Relaxed structures: In3GaP2Sb2

Hydrostatic pressure was applied to In3GaP2Sb2. The atoms and the lattice relaxed at each pressure.

In3GaP2Sb2 (Cm), relaxed in SG4 (VASP):
{"group": "Cm", "cell": {"a": 14.289, "b": 4.28, "c": 7.464, "beta": 100.25}, "sites": [["Ga", "2a", 0.0113, 0, 0.0247], ["In", "2a", 0.2395, 0.5, 0.2614], ["In", "2a", 0.2592, 0, 0.7323], ["In", "2a", 0.4887, 0, 0.4765], ["P", "2a", 0.0584, 0.5, 0.1809], ["P", "2a", 0.307, 0, 0.4241], ["Sb", "2a", 0.061, 0, 0.6979], ["Sb", "2a", 0.325, 0.5, 0.9522]]}

In3GaP2Sb2 (Cm), relaxed in LDA (CP2K):
{"group": "Cm", "cell": {"a": 14.203, "b": 4.259, "c": 7.417, "beta": 100.22}, "sites": [["Ga", "2a", 0.0108, 0, 0.023], ["In", "2a", 0.2401, 0.5, 0.2613], ["In", "2a", 0.2587, 0, 0.7341], ["In", "2a", 0.4892, 0, 0.4771], ["P", "2a", 0.0586, 0.5, 0.1803], ["P", "2a", 0.3071, 0, 0.4256], ["Sb", "2a", 0.0608, 0, 0.6969], ["Sb", "2a", 0.3247, 0.5, 0.9517]]}

In3GaP2Sb2 (Cm), at 1 GPa, relaxed in r2SCAN (our DFT code):
{"group": "Cm", "cell": {"a": 14.299, "b": 4.286, "c": 7.466, "beta": 100.23}, "sites": [["Ga", "2a", 0.0108, 0, 0.0231], ["In", "2a", 0.2401, 0.5, 0.2612], ["In", "2a", 0.2589, 0, 0.7339], ["In", "2a", 0.4888, 0, 0.477], ["P", "2a", 0.0586, 0.5, 0.1805], ["P", "2a", 0.3068, 0, 0.4253], ["Sb", "2a", 0.0609, 0, 0.6973], ["Sb", "2a", 0.325, 0.5, 0.9517]]}

In3GaP2Sb2 (Cm), at 1 GPa, relaxed in PBEsol (our DFT code):
{"group": "Cm", "cell": {"a": 14.23, "b": 4.262, "c": 7.433, "beta": 100.23}, "sites": [["Ga", "2a", 0.0112, 0, 0.0241], ["In", "2a", 0.2397, 0.5, 0.2612], ["In", "2a", 0.2589, 0, 0.7331], ["In", "2a", 0.4888, 0, 0.4766], ["P", "2a", 0.0585, 0.5, 0.1806], ["P", "2a", 0.307, 0, 0.4247], ["Sb", "2a", 0.0609, 0, 0.6976], ["Sb", "2a", 0.325, 0.5, 0.9522]]}

In3GaP2Sb2 (Cm), at 1 GPa, relaxed in SG4 (VASP):
{"group": "Cm", "cell": {"a": 14.211, "b": 4.254, "c": 7.421, "beta": 100.26}, "sites": [["Ga", "2a", 0.0115, 0, 0.025], ["In", "2a", 0.2392, 0.5, 0.2612], ["In", "2a", 0.2593, 0, 0.7322], ["In", "2a", 0.4886, 0, 0.4764], ["P", "2a", 0.0582, 0.5, 0.1806], ["P", "2a", 0.3069, 0, 0.4236], ["Sb", "2a", 0.0611, 0, 0.6983], ["Sb", "2a", 0.3252, 0.5, 0.9527]]}

In3GaP2Sb2 (Cm), at 1 GPa, relaxed in LDA (CP2K):
{"group": "Cm", "cell": {"a": 14.128, "b": 4.234, "c": 7.376, "beta": 100.23}, "sites": [["Ga", "2a", 0.011, 0, 0.0233], ["In", "2a", 0.2399, 0.5, 0.2612], ["In", "2a", 0.2587, 0, 0.734], ["In", "2a", 0.4891, 0, 0.4769], ["P", "2a", 0.0584, 0.5, 0.1801], ["P", "2a", 0.3071, 0, 0.4252], ["Sb", "2a", 0.0609, 0, 0.6972], ["Sb", "2a", 0.3249, 0.5, 0.9521]]}

In3GaP2Sb2 (Cm), at 2 GPa, relaxed in r2SCAN (our DFT code):
{"group": "Cm", "cell": {"a": 14.227, "b": 4.262, "c": 7.427, "beta": 100.24}, "sites": [["Ga", "2a", 0.011, 0, 0.0234], ["In", "2a", 0.2399, 0.5, 0.2611], ["In", "2a", 0.2589, 0, 0.7338], ["In", "2a", 0.4887, 0, 0.4769], ["P", "2a", 0.0585, 0.5, 0.1803], ["P", "2a", 0.3068, 0, 0.4249], ["Sb", "2a", 0.0609, 0, 0.6976], ["Sb", "2a", 0.3252, 0.5, 0.952]]}

In3GaP2Sb2 (Cm), at 2 GPa, relaxed in PBEsol (our DFT code):
{"group": "Cm", "cell": {"a": 14.158, "b": 4.237, "c": 7.393, "beta": 100.24}, "sites": [["Ga", "2a", 0.0114, 0, 0.0244], ["In", "2a", 0.2395, 0.5, 0.2611], ["In", "2a", 0.259, 0, 0.733], ["In", "2a", 0.4887, 0, 0.4764], ["P", "2a", 0.0583, 0.5, 0.1804], ["P", "2a", 0.3069, 0, 0.4243], ["Sb", "2a", 0.061, 0, 0.6979], ["Sb", "2a", 0.3252, 0.5, 0.9525]]}

In3GaP2Sb2 (Cm), at 2 GPa, relaxed in SG4 (VASP):
{"group": "Cm", "cell": {"a": 14.14, "b": 4.23, "c": 7.381, "beta": 100.28}, "sites": [["Ga", "2a", 0.0117, 0, 0.0253], ["In", "2a", 0.2389, 0.5, 0.2611], ["In", "2a", 0.2594, 0, 0.7321], ["In", "2a", 0.4885, 0, 0.4762], ["P", "2a", 0.058, 0.5, 0.1803], ["P", "2a", 0.3069, 0, 0.4233], ["Sb", "2a", 0.0611, 0, 0.6986], ["Sb", "2a", 0.3254, 0.5, 0.9531]]}

In3GaP2Sb2 (Cm), at 2 GPa, relaxed in LDA (CP2K):
{"group": "Cm", "cell": {"a": 14.06, "b": 4.212, "c": 7.338, "beta": 100.24}, "sites": [["Ga", "2a", 0.4888, 0.5, 0.9764], ["In", "2a", 0.0109, 0.5, 0.5233], ["In", "2a", 0.2412, 0.5, 0.2661], ["In", "2a", 0.2603, 0, 0.7389], ["P", "2a", 0.193, 0.5, 0.5751], ["P", "2a", 0.4417, 0, 0.8202], ["Sb", "2a", 0.1749, 0, 0.0475], ["Sb", "2a", 0.4391, 0.5, 0.3026]]}

In3GaP2Sb2 (Cm), at 3 GPa, relaxed in r2SCAN (our DFT code):
{"group": "Cm", "cell": {"a": 14.162, "b": 4.24, "c": 7.39, "beta": 100.24}, "sites": [["Ga", "2a", 0.4888, 0.5, 0.9763], ["In", "2a", 0.0113, 0.5, 0.5233], ["In", "2a", 0.2411, 0.5, 0.2663], ["In", "2a", 0.2603, 0, 0.7391], ["P", "2a", 0.1933, 0.5, 0.5754], ["P", "2a", 0.4416, 0, 0.8199], ["Sb", "2a", 0.1746, 0, 0.0477], ["Sb", "2a", 0.4391, 0.5, 0.3022]]}

In3GaP2Sb2 (Cm), at 3 GPa, relaxed in PBEsol (our DFT code):
{"group": "Cm", "cell": {"a": 14.09, "b": 4.215, "c": 7.355, "beta": 100.24}, "sites": [["Ga", "2a", 0.0116, 0, 0.0247], ["In", "2a", 0.2393, 0.5, 0.261], ["In", "2a", 0.259, 0, 0.7329], ["In", "2a", 0.4887, 0, 0.4763], ["P", "2a", 0.0582, 0.5, 0.1802], ["P", "2a", 0.3069, 0, 0.4239], ["Sb", "2a", 0.061, 0, 0.6982], ["Sb", "2a", 0.3254, 0.5, 0.9529]]}

In3GaP2Sb2 (Cm), at 3 GPa, relaxed in SG4 (VASP):
{"group": "Cm", "cell": {"a": 14.074, "b": 4.208, "c": 7.343, "beta": 100.29}, "sites": [["Ga", "2a", 0.488, 0.5, 0.9744], ["In", "2a", 0.0115, 0.5, 0.5239], ["In", "2a", 0.2406, 0.5, 0.2679], ["In", "2a", 0.2613, 0, 0.739], ["P", "2a", 0.1932, 0.5, 0.5771], ["P", "2a", 0.4422, 0, 0.8199], ["Sb", "2a", 0.1745, 0, 0.0465], ["Sb", "2a", 0.4388, 0.5, 0.3012]]}

In3GaP2Sb2 (Cm), at 3 GPa, relaxed in LDA (CP2K):
{"group": "Cm", "cell": {"a": 13.997, "b": 4.191, "c": 7.303, "beta": 100.25}, "sites": [["Ga", "2a", 0.4886, 0.5, 0.9761], ["In", "2a", 0.011, 0.5, 0.5234], ["In", "2a", 0.2412, 0.5, 0.2661], ["In", "2a", 0.2605, 0, 0.7389], ["P", "2a", 0.193, 0.5, 0.5754], ["P", "2a", 0.4419, 0, 0.8204], ["Sb", "2a", 0.1748, 0, 0.0472], ["Sb", "2a", 0.4391, 0.5, 0.3024]]}
